MnCoS2 (R-3m)

The starting structure is that of MnO (Fm-3m), with half of the Mn replaced by Co and O replaced by S in one ordered arrangement.

Method
PBE: plane-wave DFT (GPAW), gave the structure
MACE-MPA-0: machine-learned potential, relaxed for itself
LDA: plane-wave DFT (VASP), at the PBE geometry

Computing times, on virtual CPUs of a shared server
Method | k-points | One run
PBE (GPAW) | 13×13×13 | 5.8 min on 8 CPUs
LDA (VASP) | 13×13×13 | not given
MACE-MPA-0 | n/a | under 1 s on 1 CPU
One run is the wall time to compute the 4-atom cell from scratch, at fixed geometry with those k-points, plus any analysis of its bands, orbitals and charges, which differs between methods.

The density of states is a broadened average over interpolated bands, and can be 20% or more from the value at the Fermi level itself. The formation energy's elemental references include antiferromagnetic fcc Mn and the S8 molecule. The Fermi velocity is from interpolated bands, which at times puts it 10 to 20% too low. Bulk MnCoS2 was computed with parallel spins. At its relaxed geometry under PBE, the lower of two antiparallel starts ends within 15 meV per magnetic atom, so the true order is left open.

Structure
data_MnCoS2
_symmetry_space_group_name_H-M 'R-3m'
_symmetry_Int_Tables_number 166
_cell_length_a 3.529
_cell_length_b 3.529
_cell_length_c 16.326
_cell_angle_alpha 90
_cell_angle_beta 90
_cell_angle_gamma 120
loop_
_atom_site_label
_atom_site_fract_x
_atom_site_fract_y
_atom_site_fract_z
S1 0 0 0.2427
Mn1 0 0 0
Co1 0 0 0.5

Properties
Property | Method and value
Formation energy (eV/atom) | PBE gives −0.268, MACE-MPA-0 gives −0.311
Spin moment per atom (μB) | PBE gives 1.43, LDA gives 1.12
Volume per atom (Å³) | PBE gives 14.67, MACE-MPA-0 gives 14.85
Bulk modulus (GPa) | MACE-MPA-0 gives 82
Density of states at E_F (states/eV per atom) | PBE gives 0.51, LDA gives 0.85
Mean Fermi velocity (10⁵ m/s) | PBE gives 4.4, LDA gives 2.8

It has no band gap in PBE, and the states at the Fermi level are mainly Co d and Mn d.

Stability
At 0 K, MACE-MPA-0 finds a vibration that is very soft or unstable.